Relaxed structures: Ti4Ni4GeSi3

Hydrostatic pressure was applied to Ti4Ni4GeSi3. The atoms and the lattice relaxed at each pressure.

Ti4Ni4GeSi3 (Pm), at 4 GPa, relaxed in PBEsol (VASP):
{"group": "Pm", "cell": {"a": 6.072, "b": 3.619, "c": 6.944, "beta": 90.26}, "sites": [["Ge", "1b", 0.7385, 0.5, 0.8761], ["Ni", "1a", 0.1416, 0, 0.4398], ["Ni", "1a", 0.6367, 0, 0.0664], ["Ni", "1b", 0.3528, 0.5, 0.9407], ["Ni", "1b", 0.8629, 0.5, 0.5537], ["Si", "1a", 0.264, 0, 0.123], ["Si", "1a", 0.765, 0, 0.3789], ["Si", "1b", 0.2352, 0.5, 0.6212], ["Ti", "1a", 0.0278, 0, 0.8167], ["Ti", "1a", 0.5216, 0, 0.6803], ["Ti", "1b", 0.4763, 0.5, 0.3193], ["Ti", "1b", 0.9777, 0.5, 0.1839]]}

Ti4Ni4GeSi3 (Pm), at 8 GPa, relaxed in PBEsol (VASP):
{"group": "Pm", "cell": {"a": 6.029, "b": 3.595, "c": 6.905, "beta": 90.26}, "sites": [["Ge", "1b", 0.7386, 0.5, 0.8758], ["Ni", "1a", 0.1418, 0, 0.4398], ["Ni", "1a", 0.637, 0, 0.0663], ["Ni", "1b", 0.3527, 0.5, 0.9407], ["Ni", "1b", 0.8626, 0.5, 0.5538], ["Si", "1a", 0.2638, 0, 0.1233], ["Si", "1a", 0.7648, 0, 0.3786], ["Si", "1b", 0.2354, 0.5, 0.6215], ["Ti", "1a", 0.028, 0, 0.817], ["Ti", "1a", 0.5219, 0, 0.6801], ["Ti", "1b", 0.476, 0.5, 0.3195], ["Ti", "1b", 0.9773, 0.5, 0.1836]]}

Ti4Ni4GeSi3 (Pm), at 12 GPa, relaxed in PBEsol (VASP):
{"group": "Pm", "cell": {"a": 5.99, "b": 3.574, "c": 6.87, "beta": 90.26}, "sites": [["Ge", "1b", 0.7388, 0.5, 0.8756], ["Ni", "1a", 0.1421, 0, 0.4398], ["Ni", "1a", 0.6372, 0, 0.0662], ["Ni", "1b", 0.3526, 0.5, 0.9407], ["Ni", "1b", 0.8624, 0.5, 0.5539], ["Si", "1a", 0.2636, 0, 0.1235], ["Si", "1a", 0.7646, 0, 0.3783], ["Si", "1b", 0.2357, 0.5, 0.6217], ["Ti", "1a", 0.0282, 0, 0.8171], ["Ti", "1a", 0.5223, 0, 0.6799], ["Ti", "1b", 0.4757, 0.5, 0.3197], ["Ti", "1b", 0.977, 0.5, 0.1834]]}

Ti4Ni4GeSi3 (Pm), at 16 GPa, relaxed in PBEsol (VASP):
{"group": "Pm", "cell": {"a": 5.953, "b": 3.553, "c": 6.836, "beta": 90.26}, "sites": [["Ge", "1b", 0.7389, 0.5, 0.8754], ["Ni", "1a", 0.1422, 0, 0.4399], ["Ni", "1a", 0.6374, 0, 0.0661], ["Ni", "1b", 0.3525, 0.5, 0.9407], ["Ni", "1b", 0.8622, 0.5, 0.554], ["Si", "1a", 0.2634, 0, 0.1238], ["Si", "1a", 0.7644, 0, 0.3781], ["Si", "1b", 0.2359, 0.5, 0.622], ["Ti", "1a", 0.0284, 0, 0.8173], ["Ti", "1a", 0.5226, 0, 0.6797], ["Ti", "1b", 0.4754, 0.5, 0.3199], ["Ti", "1b", 0.9767, 0.5, 0.1832]]}
